Relaxed structures: Ni3Pb2S2

One point defect at a time was put into Ni3Pb2S2: Pb vacancy (8-fold site); Pb vacancy (6-fold site). The perfect cell has 28 atoms. Its lattice was held, and the atoms relaxed.

A neutral Pb vacancy (8-fold site) in Ni3Pb2S2 (R-3m), 28-atom cell, spin-polarized, relaxed in r2SCAN (VASP):
{"group": "R-3m", "cell": {"a": 11.263, "c": 13.605}, "sites": [["Ni", "18g", 0, 0.2542, 0.5], ["Ni", "18h", 0.0834, 0.1668, 0.1641], ["Pb", "3a", 0, 0, 0], ["Pb", "9d", 0, 0.5, 0.5], ["Pb", "9e", 0, 0.5, 0], ["S", "6c", 0, 0, 0.2706], ["S", "18h", 0.0047, 0.5023, 0.2721]]}

A neutral Pb vacancy (8-fold site) in Ni3Pb2S2 (R-3m), 28-atom cell, spin-polarized, relaxed in PBEsol (VASP) (doubtful):
{"group": "R-3m", "cell": {"a": 11.117, "c": 13.518}, "sites": [["Ni", "18g", 0, 0.2533, 0.5], ["Ni", "18h", 0.0836, 0.1673, 0.1639], ["Pb", "3a", 0, 0, 0], ["Pb", "9d", 0, 0.5, 0.5], ["Pb", "9e", 0, 0.5, 0], ["S", "6c", 0, 0, 0.2715], ["S", "18h", 0.0062, 0.5031, 0.2737]]}

A neutral Pb vacancy (6-fold site) in Ni3Pb2S2 (R-3m), 28-atom cell, relaxed in r2SCAN (VASP):
{"group": "R-3m", "cell": {"a": 11.263, "c": 13.605}, "sites": [["Ni", "18g", 0, 0.2496, 0.5], ["Ni", "18h", 0.0844, 0.1689, 0.1729], ["Pb", "3b", 0, 0, 0.5], ["Pb", "9d", 0, 0.5, 0.5], ["Pb", "9e", 0, 0.5, 0], ["S", "6c", 0, 0, 0.2726], ["S", "18h", 0.0051, 0.5026, 0.729]]}

A neutral Pb vacancy (6-fold site) in Ni3Pb2S2 (R-3m), 28-atom cell, relaxed in PBEsol (VASP):
{"group": "R-3m", "cell": {"a": 11.117, "c": 13.518}, "sites": [["Ni", "18g", 0, 0.2494, 0.5], ["Ni", "18h", 0.0844, 0.1687, 0.1725], ["Pb", "3b", 0, 0, 0.5], ["Pb", "9d", 0, 0.5, 0.5], ["Pb", "9e", 0, 0.5, 0], ["S", "6c", 0, 0, 0.2743], ["S", "18h", 0.0056, 0.5028, 0.7272]]}
